Monoclinic Y4Ag4SeS3Te4 from first principles

Y4Ag4SeS3Te4 was modelled from LaAgSeTe (R-3m) by replacing La by Y, then replacing 75% of the Se by S in an ordered pattern.

Method
r2SCAN: meta-GGA DFT (VASP), gave the structure
HSE06: hybrid DFT (VASP), at the r2SCAN geometry
PBEsol: plane-wave DFT (VASP), relaxed for itself

Computing times, on virtual CPUs of a shared Intel Xeon server
Method | k-points | One run
r2SCAN (VASP) | 5×3×5 | not given
r2SCAN (GPAW) | 5×3×5 | 19 min on 8 CPUs
PBEsol (VASP) | 5×3×5 | not given
HSE06 (VASP) | 3×2×3 | not given
One run is the wall time to compute the 16-atom cell from scratch, at fixed geometry with those k-points, plus any analysis of its bands, orbitals and charges, which differs between methods.

Spin-orbit coupling is left out of the properties listed below, though the crystal holds Te. The formation energy's elemental references include the S8 molecule.

Structure
The crystal is monoclinic (Cm). Its primitive cell in fractional coordinates:
a, b, c = 4.534, 7.864, 12.024 Å; α, β, γ = 96.23°, 100.87°, 90°
S 0.4551 0.1499 0.9102
S 0.9554 0.6531 0.9108
S 0.5439 0.8463 0.0877
Se 0.0442 0.35 0.0883
Ag 0.2839 0.0948 0.5678
Ag 0.7827 0.5945 0.5653
Ag 0.7174 0.9024 0.4347
Ag 0.2171 0.4091 0.4342
Te 0.1627 0.0546 0.3254
Te 0.6619 0.5545 0.3238
Te 0.8381 0.9454 0.6762
Te 0.3381 0.4464 0.6762
Y 0.0763 0.7012 0.1526
Y 0.5766 0.1824 0.1532
Y 0.922 0.3068 0.8441
Y 0.4247 0.8085 0.8495

Properties
Property | r2SCAN | HSE06 | PBEsol
Band gap (eV) | 1.81 | 2.28 | 1.42
Formation energy (eV/atom) | −1.345 | n/a | −1.146
Volume per atom (Å³) | 26.15 | n/a | 25.03
Harmonic-mean electron mass (m_e) | 0.612 | n/a | 0.580

In r2SCAN the gap is indirect; the valence edge is mainly Te p and Ag d; the conduction edge is mainly Y d.

Stability
At 0 K, the machine-learned potential MACE-MPA-0 finds no imaginary vibration in a supercell of 64 atoms. Its r2SCAN energy of mixing from YAgSeTe and YAgSTe in the R-3m structure is +3 meV/atom.